Crystal record: Bi2S2Te (I4/mmm)

Bi2S2Te was derived from Bi2O2Te (I4/mmm) by replacing O by S.

Structure relaxed by r2SCAN in our DFT code. Relaxed separately: the hybrid HSE06 (our DFT code), PBEsol (our DFT code) and the machine-learned potential SevenNet-0.

Computing times, on virtual CPUs of a shared AMD EPYC server
Method | k-points | One run
r2SCAN (our DFT code) | 10×10×10 | 54 s on 1 CPU
r2SCAN (VASP) | 10×10×10 | not given
PBEsol (our DFT code) | 10×10×10 | 38 s on 1 CPU
r2SCAN+D3(BJ) (our DFT code) | 10×10×10 | 40 s on 1 CPU
HSE06 (our DFT code) | 8×8×8 | 41 s on 8 CPUs
HISS (our DFT code) | 8×8×8 | 37 s on 8 CPUs
SevenNet-0 | n/a | under 1 s on 1 CPU
One run is the wall time to compute the 5-atom cell from scratch, at fixed geometry with those k-points, plus any analysis of its bands, orbitals and charges, which differs between methods.

A machine-learned potential finds that this structure, once disturbed, distorts and gains at least 143 meV per atom. The formation energy's elemental references include the S8 molecule. HSE06 tends to make a metal's bands too wide and its moments too large, so a GGA is often nearer to measurement. The density of states is a broadened average over interpolated bands, and can be 20% or more from the value at the Fermi level itself.

Method | Formation energy (eV/atom) | Volume per atom (Å³) | Density of states at E_F (states/eV per atom) | Highest phonon at Γ (cm⁻¹)
r2SCAN | −0.178 | 27.92 | 0.36 | 293
HSE06 | −0.111 | 27.34 | 0.25 | 298
PBEsol | −0.165 | 26.78 | 0.32 | 288
SevenNet-0 | −0.168 | 27.40 | n/a | 289

It has no band gap in r2SCAN, and the states at the Fermi level are mainly Te p. It has none in HSE06 or HISS either.

At 0 K, r2SCAN finds it unstable, with imaginary vibration at the zone centre (down to 64i cm⁻¹).

The crystal is tetragonal (I4/mmm). Its primitive cell in extended XYZ format, in Å:
5
Lattice="-4.6013 0 0 0 4.6013 0 2.3007 -2.3007 -6.5943" pbc="T T T"
S -2.301 0 -3.297
S 0 2.301 -3.297
Te 0 0 0
Bi -2.301 2.301 -1.815
Bi 0 0 -4.78